Relaxed structures: Hg2Zn3Se5

Films of Hg2Zn3Se5 with (100) faces were cut to different thicknesses. Each has the bulk's composition, and bare surfaces. Indices refer to the conventional cell of the ordered crystal (Imm2). On the cubic axes of the simpler crystal in which Zn and Hg aren't told apart, (100) is of the type {110}. The in-plane lattice was held at the bulk's, and all atoms relaxed.

Hg2Zn3Se5 (Imm2), relaxed in PBEsol:
{"group": "Imm2", "cell": {"a": 4.102, "b": 20.56, "c": 5.859}, "sites": [["Hg", "4d", 0, 0.104, 0.0033], ["Se", "2a", 0, 0, 0.2681], ["Se", "4d", 0, 0.2077, 0.2695], ["Se", "4d", 0, 0.3998, 0.2194], ["Zn", "2b", 0, 0.5, 0.9963], ["Zn", "4d", 0, 0.2989, 0.0007]]}

Hg2Zn3Se5 (Imm2), relaxed in r2SCAN:
{"group": "Imm2", "cell": {"a": 4.123, "b": 20.693, "c": 5.907}, "sites": [["Hg", "4d", 0, 0.3958, 0.0034], ["Se", "2b", 0, 0.5, 0.2681], ["Se", "4d", 0, 0.1001, 0.218], ["Se", "4d", 0, 0.292, 0.2702], ["Zn", "2a", 0, 0, 0.9958], ["Zn", "4d", 0, 0.201, 0.0013]]}

The (100) surface of Hg2Zn3Se5 (Imm2), 4.1 Å film, relaxed in HSE06:
20
Lattice="20.7643 0 0 0 5.9098 0 0 0 15.0541" pbc="T T F"
Se 10.382 1.592 6.071
Se 6.037 1.593 6.291
Se 14.728 1.593 6.291
Se 2.023 1.836 6.447
Se 18.741 1.836 6.447
Hg 8.254 2.741 7.048
Hg 12.511 2.741 7.048
Zn 4.128 2.722 7.247
Zn 16.637 2.722 7.247
Zn 0 2.785 7.38
Zn 10.382 5.74 7.674
Zn 6.255 5.676 7.807
Zn 14.51 5.676 7.807
Hg 2.129 5.696 8.006
Hg 18.636 5.696 8.006
Se 8.359 4.791 8.607
Se 12.405 4.791 8.607
Se 4.345 4.548 8.762
Se 16.419 4.548 8.762
Se 0 4.547 8.983

The (100) surface of Hg2Zn3Se5 (Imm2), 4.1 Å film, relaxed in PBEsol:
20
Lattice="20.5584 0 0 0 5.8589 0 0 0 15.0541" pbc="T T F"
Se 10.279 1.579 6.065
Se 5.962 1.571 6.289
Se 14.597 1.571 6.289
Se 1.997 1.831 6.439
Se 18.562 1.831 6.439
Hg 8.163 2.717 7.062
Hg 12.395 2.717 7.062
Zn 4.079 2.693 7.259
Zn 16.479 2.693 7.259
Zn 0 2.768 7.393
Zn 10.279 5.697 7.661
Zn 6.2 5.623 7.794
Zn 14.358 5.623 7.794
Hg 2.116 5.646 7.992
Hg 18.442 5.646 7.992
Se 8.283 4.76 8.615
Se 12.276 4.76 8.615
Se 4.318 4.501 8.765
Se 16.241 4.501 8.765
Se 0 4.508 8.989

The (100) surface of Hg2Zn3Se5 (Imm2), 4.1 Å film, relaxed in r2SCAN:
20
Lattice="20.6927 0 0 0 5.9038 0 0 0 15.0541" pbc="T T F"
Se 10.346 1.584 6.063
Se 5.999 1.578 6.299
Se 14.693 1.578 6.299
Se 2.009 1.855 6.446
Se 18.683 1.855 6.446
Hg 8.219 2.739 7.062
Hg 12.474 2.739 7.062
Zn 4.108 2.71 7.253
Zn 16.585 2.71 7.253
Zn 0 2.789 7.393
Zn 10.346 5.741 7.661
Zn 6.238 5.662 7.8
Zn 14.454 5.662 7.8
Hg 2.128 5.691 7.992
Hg 18.565 5.691 7.992
Se 8.337 4.807 8.608
Se 12.356 4.807 8.608
Se 4.347 4.53 8.754
Se 16.346 4.53 8.754
Se 0 4.536 8.991

The (100) surface of Hg2Zn3Se5 (Imm2), 6.2 Å film, relaxed in HSE06:
30
Lattice="20.7643 0 0 0 5.9098 0 0 0 17.1048" pbc="T T F"
Se 2.03 1.649 6.244
Se 18.734 1.649 6.244
Se 6.008 1.413 6.399
Se 10.382 1.391 6.364
Se 14.756 1.413 6.399
Zn 4.067 2.721 6.924
Hg 8.206 2.693 6.872
Hg 12.558 2.693 6.872
Zn 16.697 2.721 6.924
Zn 0 2.766 6.878
Zn 6.161 0.187 8.552
Zn 10.382 0.221 8.552
Zn 14.603 0.187 8.552
Hg 2.091 0.319 8.552
Hg 18.674 0.319 8.552
Se 0 4.508 8.552
Se 4.198 4.514 8.552
Se 16.566 4.514 8.552
Se 8.275 4.749 8.552
Se 12.489 4.749 8.552
Zn 4.067 2.721 10.181
Hg 8.206 2.693 10.233
Hg 12.558 2.693 10.233
Zn 16.697 2.721 10.181
Zn 0 2.766 10.226
Se 6.008 1.413 10.705
Se 10.382 1.391 10.74
Se 14.756 1.413 10.705
Se 2.03 1.649 10.861
Se 18.734 1.649 10.861

The (100) surface of Hg2Zn3Se5 (Imm2), 6.2 Å film, relaxed in PBEsol:
30
Lattice="20.5584 0 0 0 5.8589 0 0 0 17.1048" pbc="T T F"
Se 2.002 1.638 6.241
Se 18.557 1.638 6.241
Se 5.929 1.384 6.413
Se 10.279 1.364 6.378
Se 14.63 1.384 6.413
Zn 0 2.735 6.927
Hg 8.114 2.66 6.925
Hg 12.444 2.66 6.925
Zn 4.013 2.679 6.977
Zn 16.546 2.679 6.977
Zn 6.095 0.201 8.552
Zn 10.279 0.242 8.553
Zn 14.463 0.201 8.552
Hg 2.079 0.345 8.552
Hg 18.48 0.345 8.552
Se 0 4.49 8.551
Se 4.161 4.485 8.552
Se 16.398 4.485 8.552
Se 8.193 4.738 8.553
Se 12.365 4.738 8.553
Zn 4.013 2.679 10.127
Zn 16.546 2.679 10.127
Zn 0 2.736 10.176
Hg 8.114 2.66 10.181
Hg 12.444 2.66 10.181
Se 5.928 1.384 10.692
Se 10.279 1.364 10.728
Se 14.63 1.384 10.692
Se 2.001 1.638 10.862
Se 18.557 1.638 10.862

The (100) surface of Hg2Zn3Se5 (Imm2), 6.2 Å film, relaxed in r2SCAN:
30
Lattice="20.6927 0 0 0 5.9038 0 0 0 17.1048" pbc="T T F"
Se 2.015 1.663 6.233
Se 18.678 1.663 6.233
Se 5.961 1.398 6.411
Se 10.346 1.382 6.374
Se 14.731 1.398 6.411
Hg 8.163 2.683 6.901
Hg 12.529 2.683 6.901
Zn 0 2.76 6.902
Zn 4.04 2.703 6.953
Zn 16.653 2.703 6.953
Zn 6.13 0.186 8.552
Zn 10.346 0.235 8.552
Zn 14.563 0.186 8.552
Hg 2.087 0.344 8.552
Hg 18.606 0.344 8.552
Se 0 4.501 8.552
Se 4.186 4.501 8.552
Se 16.507 4.501 8.552
Se 8.245 4.774 8.552
Se 12.448 4.774 8.552
Zn 4.04 2.703 10.152
Hg 8.163 2.683 10.204
Hg 12.529 2.683 10.204
Zn 16.653 2.703 10.152
Zn 0 2.76 10.202
Se 5.961 1.398 10.693
Se 10.346 1.382 10.731
Se 14.731 1.398 10.693
Se 2.015 1.662 10.871
Se 18.678 1.662 10.871

The (100) surface of Hg2Zn3Se5 (Imm2), 8.2 Å film, relaxed in HSE06:
40
Lattice="20.7643 0 0 0 5.9098 0 0 0 19.1556" pbc="T T F"
Se 10.382 1.4 6.166
Se 5.998 1.416 6.33
Se 14.766 1.416 6.33
Se 2.021 1.712 6.289
Se 18.743 1.712 6.289
Hg 8.221 2.641 6.882
Hg 12.543 2.641 6.882
Zn 0 2.737 7.11
Zn 4.092 2.675 7.064
Zn 16.673 2.675 7.064
Zn 10.382 0.109 8.231
Hg 2.116 0.129 8.366
Zn 6.207 0.094 8.367
Zn 14.557 0.094 8.367
Hg 18.649 0.129 8.366
Se 8.302 4.684 8.504
Se 12.463 4.684 8.504
Se 4.257 4.461 8.672
Se 16.507 4.461 8.672
Se 0 4.456 8.788
Se 10.382 1.501 10.368
Se 6.125 1.506 10.483
Se 14.64 1.506 10.483
Se 2.081 1.729 10.651
Se 18.684 1.729 10.651
Zn 4.175 3.049 10.789
Zn 16.589 3.049 10.789
Hg 8.266 3.084 10.789
Hg 12.498 3.084 10.789
Zn 0 3.064 10.924
Zn 10.382 5.692 12.045
Zn 6.29 5.63 12.091
Zn 14.474 5.63 12.091
Hg 2.161 5.596 12.273
Hg 18.603 5.596 12.273
Se 4.384 4.371 12.825
Se 16.381 4.371 12.825
Se 8.361 4.666 12.866
Se 12.403 4.666 12.866
Se 0 4.355 12.989

The (100) surface of Hg2Zn3Se5 (Imm2), 8.2 Å film, relaxed in PBEsol:
40
Lattice="20.5584 0 0 0 5.8589 0 0 0 19.1556" pbc="T T F"
Se 10.279 1.379 6.185
Se 1.992 1.698 6.306
Se 18.566 1.698 6.306
Se 5.917 1.389 6.354
Se 14.642 1.389 6.354
Hg 8.128 2.602 6.938
Hg 12.43 2.602 6.938
Zn 4.035 2.632 7.122
Zn 16.524 2.632 7.122
Zn 0 2.7 7.166
Zn 10.279 0.128 8.244
Hg 2.103 0.146 8.398
Zn 6.141 0.103 8.383
Zn 14.417 0.103 8.383
Hg 18.456 0.146 8.398
Se 8.221 4.666 8.514
Se 12.338 4.666 8.514
Se 4.225 4.421 8.69
Se 16.333 4.421 8.69
Se 0 4.421 8.811
Se 10.279 1.491 10.344
Se 6.054 1.491 10.465
Se 14.504 1.491 10.465
Se 2.059 1.736 10.641
Se 18.5 1.736 10.641
Zn 4.138 3.033 10.772
Zn 16.421 3.033 10.772
Hg 8.177 3.076 10.757
Hg 12.382 3.076 10.757
Zn 0 3.057 10.911
Zn 6.245 5.561 12.033
Zn 10.279 5.63 11.989
Zn 14.314 5.561 12.033
Hg 2.151 5.531 12.217
Hg 18.407 5.531 12.217
Se 4.362 4.318 12.801
Se 16.196 4.318 12.801
Se 8.287 4.628 12.85
Se 12.271 4.628 12.85
Se 0 4.309 12.97

The (100) surface of Hg2Zn3Se5 (Imm2), 8.2 Å film, relaxed in r2SCAN:
40
Lattice="20.6927 0 0 0 5.9038 0 0 0 19.1556" pbc="T T F"
Se 10.346 1.385 6.169
Se 5.953 1.4 6.349
Se 14.74 1.4 6.349
Se 2.004 1.738 6.293
Se 18.689 1.738 6.293
Hg 8.184 2.623 6.916
Hg 12.509 2.623 6.916
Zn 0 2.738 7.149
Zn 4.068 2.659 7.096
Zn 16.625 2.659 7.096
Zn 10.346 0.113 8.227
Hg 2.117 0.138 8.364
Zn 6.183 0.093 8.376
Zn 14.509 0.093 8.376
Hg 18.575 0.138 8.364
Se 8.274 4.699 8.505
Se 12.419 4.699 8.505
Se 4.255 4.446 8.679
Se 16.438 4.446 8.679
Se 0 4.451 8.811
Se 10.346 1.499 10.344
Se 6.091 1.494 10.476
Se 14.601 1.494 10.476
Se 2.072 1.747 10.65
Se 18.62 1.747 10.65
Zn 4.163 3.045 10.779
Zn 16.53 3.045 10.779
Hg 8.229 3.09 10.791
Hg 12.464 3.09 10.791
Zn 0 3.065 10.928
Zn 10.346 5.69 12.006
Zn 6.278 5.611 12.059
Zn 14.414 5.611 12.059
Hg 2.162 5.574 12.239
Hg 18.53 5.574 12.239
Se 4.394 4.352 12.806
Se 16.299 4.352 12.806
Se 8.342 4.69 12.862
Se 12.35 4.69 12.862
Se 0 4.337 12.986
